Relaxed structures from a DFT study of Al on C's site in C (Fd-3m)

They can include metastable forms, forms that only their symmetry keeps from distorting, and reference structures, such as a clean host or a free molecule. Many lattices were held, and may come from another functional.

A supercell with the defect (1 Al and 63 C atoms, charge +1, net moment 2 μB), relaxed in r2SCAN:
64
Lattice="0 0 7.1222 0 -7.1222 0 7.1222 0 0" pbc="T T T"
C 4.007 -6.677 0.445
C 2.245 -4.877 0.443
C 0.445 -3.117 0.445
C 5.768 -1.355 0.443
Al 0.439 -6.671 0.451
C 5.755 -4.865 0.47
C 4.007 -3.116 0.452
C 2.254 -1.364 0.452
C 3.122 -5.787 1.336
C 1.327 -4.002 1.339
C 4.875 -3.985 1.336
C 3.138 -2.247 1.337
C 6.677 -2.232 1.336
C 4.893 -0.437 1.339
C 6.548 -5.658 1.465
C 1.49 -0.6 1.472
C 2.245 -6.679 2.245
C 4.001 -4.893 2.229
C 2.227 -3.121 2.226
C 5.783 -3.111 2.229
C 0.448 -1.355 2.245
C 4.012 -1.337 2.226
C 5.755 -6.652 2.258
C 0.42 -4.865 2.258
C 1.327 -5.783 3.12
C 4.875 -5.787 3.137
C 3.114 -4.008 3.115
C 6.677 -3.985 3.137
C 1.342 -2.246 3.135
C 4.898 -2.224 3.115
C 3.136 -0.452 3.135
C 6.673 -0.437 3.12
C 0.445 -6.677 4.005
C 4.007 -6.67 4.006
C 2.227 -4.896 4.001
C 5.783 -4.893 4.011
C 0.438 -3.116 4.006
C 4.006 -3.116 4.007
C 2.228 -1.338 4.009
C 5.786 -1.337 4.001
C 3.138 -5.785 4.875
C 6.677 -5.787 4.89
C 1.342 -3.987 4.877
C 4.898 -4.008 4.898
C 3.116 -2.226 4.897
C 6.675 -2.247 4.875
C 4.877 -0.452 4.877
C 1.335 -0.444 4.887
C 2.254 -6.671 5.758
C 5.768 -6.679 5.768
C 0.448 -4.877 5.768
C 4.012 -4.896 5.786
C 2.228 -3.114 5.784
C 5.786 -3.121 5.786
C 0.439 -1.364 5.758
C 4.004 -1.338 5.784
C 1.49 -5.65 6.522
C 6.541 -0.6 6.522
C 4.893 -5.783 6.685
C 3.136 -3.987 6.67
C 6.673 -4.002 6.685
C 1.335 -2.236 6.678
C 4.877 -2.246 6.67
C 3.126 -0.444 6.678

A supercell with the defect (1 Al and 215 C atoms, charge +1, net moment 2 μB), relaxed in r2SCAN:
216
Lattice="0 0 10.6834 0 -10.6834 0 10.6834 0 0" pbc="T T T"
C 4.012 -10.239 0.444
C 7.562 -10.237 0.447
C 5.786 -8.455 0.446
C 2.249 -8.434 0.438
C 0.444 -6.672 0.447
C 4.017 -6.667 0.447
C 7.551 -6.661 0.449
C 2.228 -4.897 0.445
C 5.786 -4.896 0.447
C 9.346 -4.896 0.446
C 0.446 -3.122 0.444
C 4.021 -3.13 0.445
C 7.557 -3.127 0.447
C 9.324 -1.359 0.438
C 5.788 -1.337 0.445
Al 0.437 -10.23 0.454
C 9.308 -8.418 0.471
C 2.259 -1.369 0.455
C 3.128 -9.349 1.334
C 6.673 -9.344 1.339
C 1.329 -7.559 1.338
C 4.899 -7.564 1.336
C 8.426 -7.536 1.337
C 3.118 -5.785 1.336
C 6.669 -5.779 1.336
C 10.235 -5.783 1.339
C 1.337 -4.012 1.337
C 4.903 -4.013 1.336
C 8.454 -4.008 1.336
C 3.15 -2.26 1.34
C 6.676 -2.228 1.336
C 10.239 -2.237 1.334
C 4.902 -0.447 1.337
C 8.449 -0.439 1.338
C 10.106 -9.215 1.468
C 1.489 -0.599 1.469
C 2.249 -10.245 2.25
C 5.786 -10.238 2.228
C 4.009 -8.456 2.227
C 7.554 -8.45 2.233
C 2.225 -6.674 2.227
C 5.784 -6.674 2.229
C 9.34 -6.664 2.233
C 0.445 -4.896 2.228
C 4.008 -4.898 2.228
C 7.564 -4.894 2.229
C 2.231 -3.127 2.23
C 5.788 -3.118 2.228
C 9.346 -3.118 2.227
C 0.452 -1.359 2.25
C 4.017 -1.341 2.23
C 7.565 -1.335 2.227
C 9.308 -10.213 2.266
C 0.42 -8.418 2.266
C 1.329 -9.345 3.125
C 4.899 -9.347 3.119
C 8.426 -9.346 3.148
C 3.114 -7.568 3.116
C 6.67 -7.563 3.121
C 10.236 -7.536 3.148
C 1.334 -5.784 3.12
C 4.896 -5.787 3.117
C 8.453 -5.78 3.121
C 3.121 -4.013 3.12
C 6.677 -4.005 3.117
C 10.237 -4.008 3.119
C 1.343 -2.253 3.142
C 4.903 -2.23 3.12
C 8.458 -2.224 3.116
C 3.144 -0.453 3.142
C 6.674 -0.444 3.12
C 10.235 -0.439 3.125
C 0.444 -10.237 4.012
C 4.017 -10.237 4.017
C 7.551 -10.234 4.023
C 2.225 -8.456 4.009
C 5.784 -8.455 4.01
C 9.34 -8.45 4.02
C 0.441 -6.661 4.023
C 4.005 -6.676 4.007
C 7.564 -6.674 4.009
C 2.227 -4.898 4.008
C 5.786 -4.896 4.008
C 9.345 -4.894 4.01
C 0.444 -3.127 4.017
C 4.008 -3.117 4.008
C 7.567 -3.115 4.007
C 2.23 -1.339 4.015
C 5.788 -1.336 4.008
C 9.346 -1.335 4.009
C 3.118 -9.347 4.898
C 6.669 -9.347 4.904
C 10.235 -9.344 4.9
C 1.334 -7.563 4.899
C 4.896 -7.566 4.896
C 8.453 -7.563 4.903
C 3.117 -5.787 4.896
C 6.676 -5.786 4.898
C 10.237 -5.779 4.904
C 1.338 -4.012 4.902
C 4.898 -4.008 4.897
C 8.456 -4.005 4.896
C 3.121 -2.231 4.902
C 6.678 -2.227 4.896
C 10.237 -2.228 4.898
C 1.336 -0.446 4.899
C 4.902 -0.448 4.902
C 8.453 -0.444 4.899
C 2.228 -10.238 5.786
C 5.786 -10.236 5.787
C 9.346 -10.238 5.787
C 0.445 -8.455 5.787
C 4.008 -8.456 5.785
C 7.564 -8.455 5.789
C 2.227 -6.675 5.786
C 5.786 -6.676 5.788
C 9.345 -6.674 5.789
C 0.443 -4.896 5.787
C 4.006 -4.896 5.787
C 7.566 -4.896 5.788
C 2.227 -3.119 5.787
C 5.787 -3.116 5.787
C 9.346 -3.118 5.785
C 0.445 -1.337 5.786
C 4.009 -1.337 5.787
C 7.565 -1.336 5.786
C 1.337 -9.346 6.672
C 4.903 -9.347 6.671
C 8.454 -9.347 6.675
C 3.121 -7.563 6.67
C 6.677 -7.566 6.678
C 10.237 -7.564 6.675
C 1.338 -5.782 6.672
C 4.898 -5.786 6.676
C 8.456 -5.787 6.678
C 3.118 -4.007 6.677
C 6.676 -4.008 6.676
C 10.237 -4.013 6.671
C 1.336 -2.23 6.673
C 4.897 -2.228 6.677
C 8.453 -2.23 6.67
C 3.12 -0.446 6.673
C 6.672 -0.448 6.672
C 10.236 -0.447 6.672
C 0.446 -10.239 7.561
C 4.021 -10.238 7.553
C 7.557 -10.237 7.557
C 2.231 -8.454 7.557
C 5.788 -8.456 7.565
C 9.346 -8.456 7.565
C 0.444 -6.667 7.557
C 4.008 -6.676 7.566
C 7.567 -6.676 7.568
C 2.227 -4.896 7.565
C 5.787 -4.896 7.567
C 9.346 -4.898 7.565
C 0.445 -3.13 7.553
C 4.007 -3.117 7.567
C 7.566 -3.117 7.566
C 2.228 -1.338 7.563
C 5.787 -1.337 7.565
C 9.344 -1.341 7.557
C 3.15 -9.344 8.424
C 10.239 -9.349 8.446
C 1.343 -7.541 8.43
C 10.234 -2.26 8.424
C 8.431 -0.453 8.43
C 1.337 -0.446 8.442
C 6.676 -9.347 8.456
C 4.903 -7.563 8.453
C 8.458 -7.568 8.46
C 3.121 -5.782 8.453
C 6.678 -5.787 8.456
C 10.237 -5.785 8.456
C 1.336 -4.011 8.454
C 4.897 -4.007 8.456
C 8.453 -4.013 8.453
C 3.117 -2.227 8.457
C 6.672 -2.231 8.453
C 4.901 -0.446 8.454
C 2.259 -10.228 9.314
C 5.788 -10.238 9.346
C 9.324 -10.245 9.325
C 4.017 -8.454 9.342
C 7.565 -8.456 9.348
C 0.452 -8.434 9.325
C 2.23 -6.668 9.344
C 5.788 -6.675 9.347
C 9.346 -6.674 9.348
C 0.445 -4.897 9.346
C 4.009 -4.896 9.346
C 7.565 -4.898 9.347
C 2.228 -3.121 9.345
C 5.787 -3.119 9.346
C 9.344 -3.127 9.342
C 0.435 -1.369 9.314
C 4.011 -1.338 9.345
C 7.558 -1.339 9.344
C 1.489 -9.214 10.084
C 10.105 -0.599 10.084
C 4.902 -9.346 10.236
C 8.449 -9.345 10.244
C 6.674 -7.563 10.239
C 10.235 -7.559 10.244
C 3.144 -7.541 10.23
C 1.336 -5.784 10.237
C 4.902 -5.782 10.236
C 8.453 -5.784 10.239
C 3.12 -4.011 10.237
C 6.672 -4.012 10.236
C 10.236 -4.012 10.236
C 8.431 -2.253 10.23
C 1.337 -2.241 10.237
C 4.901 -2.23 10.237
C 3.132 -0.446 10.237
C 6.674 -0.446 10.237

A supercell with the defect (1 Al and 63 C atoms, charge +1, net moment 2 μB), relaxed in HSE06:
64
Lattice="0 0 7.0868 0 -7.0868 0 7.0868 0 0" pbc="T T T"
C 3.988 -6.644 0.443
C 2.234 -4.853 0.443
C 0.443 -3.102 0.443
C 3.986 -3.1 0.45
C 2.245 -1.359 0.447
C 5.739 -1.348 0.443
Al 0.434 -6.634 0.452
C 5.724 -4.838 0.467
C 3.106 -5.757 1.33
C 1.32 -3.982 1.334
C 4.85 -3.964 1.33
C 3.122 -2.236 1.331
C 6.643 -2.221 1.33
C 4.868 -0.434 1.334
C 6.511 -5.625 1.462
C 1.488 -0.602 1.469
C 2.234 -6.644 2.234
C 5.724 -6.62 2.249
C 3.982 -4.868 2.219
C 0.419 -4.838 2.249
C 2.216 -3.105 2.215
C 5.754 -3.096 2.219
C 0.443 -1.348 2.234
C 3.991 -1.33 2.215
C 1.32 -5.753 3.105
C 4.85 -5.757 3.123
C 3.098 -3.987 3.1
C 6.642 -3.964 3.123
C 1.335 -2.234 3.12
C 4.873 -2.212 3.1
C 3.119 -0.449 3.12
C 6.639 -0.434 3.105
C 0.443 -6.644 3.985
C 3.986 -6.637 3.986
C 2.216 -4.872 3.981
C 5.754 -4.868 3.991
C 0.436 -3.1 3.986
C 3.986 -3.1 3.987
C 2.217 -1.331 3.988
C 5.758 -1.33 3.981
C 3.122 -5.756 4.851
C 6.643 -5.757 4.866
C 1.335 -3.967 4.853
C 4.873 -3.987 4.874
C 3.1 -2.214 4.872
C 6.641 -2.236 4.851
C 1.328 -0.442 4.863
C 4.853 -0.449 4.853
C 2.245 -6.64 5.728
C 5.739 -6.644 5.739
C 0.443 -4.853 5.739
C 0.439 -1.359 5.728
C 3.991 -4.872 5.757
C 2.217 -3.098 5.755
C 5.758 -3.105 5.757
C 3.984 -1.331 5.755
C 1.488 -5.618 6.484
C 6.504 -0.602 6.484
C 3.119 -3.967 6.638
C 1.328 -2.224 6.645
C 4.853 -2.234 6.638
C 3.11 -0.442 6.645
C 4.868 -5.753 6.653
C 6.639 -3.982 6.653

A supercell with the defect (1 Al and 63 C atoms, charge +1, net moment 2 μB), relaxed in PBEsol:
64
Lattice="0 0 7.1099 0 -7.1099 0 7.1099 0 0" pbc="T T T"
C 4 -6.666 0.444
C 2.242 -4.868 0.443
C 0.444 -3.111 0.444
C 2.25 -1.362 0.45
C 5.756 -1.353 0.443
Al 0.438 -6.659 0.451
C 5.744 -4.855 0.468
C 3.999 -3.11 0.452
C 3.116 -5.776 1.334
C 1.325 -3.995 1.337
C 4.866 -3.977 1.334
C 3.132 -2.243 1.336
C 6.665 -2.228 1.334
C 4.884 -0.436 1.337
C 6.531 -5.642 1.468
C 1.492 -0.603 1.474
C 2.242 -6.667 2.242
C 3.995 -4.884 2.226
C 2.223 -3.115 2.223
C 5.773 -3.106 2.226
C 0.446 -1.353 2.242
C 4.004 -1.334 2.223
C 5.744 -6.642 2.255
C 0.421 -4.855 2.254
C 1.325 -5.773 3.115
C 4.866 -5.776 3.133
C 3.109 -4 3.11
C 6.665 -3.977 3.133
C 1.339 -2.242 3.13
C 4.889 -2.22 3.11
C 3.13 -0.451 3.13
C 6.661 -0.436 3.115
C 0.444 -6.666 3.998
C 3.999 -6.658 3.999
C 2.223 -4.887 3.995
C 5.773 -4.884 4.004
C 0.437 -3.11 3.999
C 3.999 -3.11 4
C 2.224 -1.335 4.002
C 5.776 -1.334 3.995
C 3.132 -5.774 4.867
C 6.665 -5.776 4.882
C 1.339 -3.979 4.868
C 4.889 -4 4.89
C 3.11 -2.222 4.888
C 6.663 -2.243 4.867
C 4.868 -0.451 4.868
C 1.332 -0.443 4.879
C 2.25 -6.66 5.748
C 0.439 -1.362 5.748
C 5.756 -6.667 5.757
C 0.446 -4.868 5.757
C 4.004 -4.887 5.776
C 2.224 -3.108 5.775
C 5.776 -3.115 5.776
C 3.997 -1.335 5.775
C 1.492 -5.636 6.507
C 6.524 -0.603 6.507
C 4.884 -5.773 6.674
C 3.13 -3.979 6.659
C 6.661 -3.995 6.674
C 1.332 -2.231 6.667
C 4.868 -2.242 6.659
C 3.12 -0.443 6.667
